Relaxed structures: TiNi2Al

In TiNi2Al, every Ni atom was replaced by Li or Ru. Each began in the structure of TiNi2Al, and the atoms and the lattice relaxed within its symmetry.

TiNi2Al (Fm-3m), relaxed in RPBE (SIESTA):
{"group": "Fm-3m", "cell": {"a": 5.952}, "sites": [["Al", "4a", 0, 0, 0], ["Ni", "8c", 0.25, 0.25, 0.25], ["Ti", "4b", 0, 0, 0.5]]}

TiLi2Al (Fm-3m), relaxed in PBE (our DFT code):
{"group": "Fm-3m", "cell": {"a": 6.197}, "sites": [["Al", "4a", 0, 0, 0], ["Li", "8c", 0.25, 0.25, 0.25], ["Ti", "4b", 0, 0, 0.5]]}

TiLi2Al (Fm-3m), relaxed in RPBE (SIESTA):
{"group": "Fm-3m", "cell": {"a": 6.277}, "sites": [["Al", "4a", 0, 0, 0], ["Li", "8c", 0.25, 0.25, 0.25], ["Ti", "4b", 0, 0, 0.5]]}

TiRu2Al (Fm-3m), relaxed in RPBE (SIESTA):
{"group": "Fm-3m", "cell": {"a": 6.129}, "sites": [["Al", "4a", 0, 0, 0], ["Ru", "8c", 0.25, 0.25, 0.25], ["Ti", "4b", 0, 0, 0.5]]}

TiRu2Al (Fm-3m), held on the lattice of TiNi2Al, relaxed in PBE (our DFT code):
{"group": "Fm-3m", "cell": {"a": 5.898}, "sites": [["Al", "4a", 0, 0, 0], ["Ru", "8c", 0.25, 0.25, 0.25], ["Ti", "4b", 0, 0, 0.5]]}

TiRu2Al (Fm-3m), held on the lattice of TiNi2Al, relaxed in RPBE (SIESTA):
{"group": "Fm-3m", "cell": {"a": 5.953}, "sites": [["Al", "4a", 0, 0, 0], ["Ru", "8c", 0.25, 0.25, 0.25], ["Ti", "4b", 0, 0, 0.5]]}
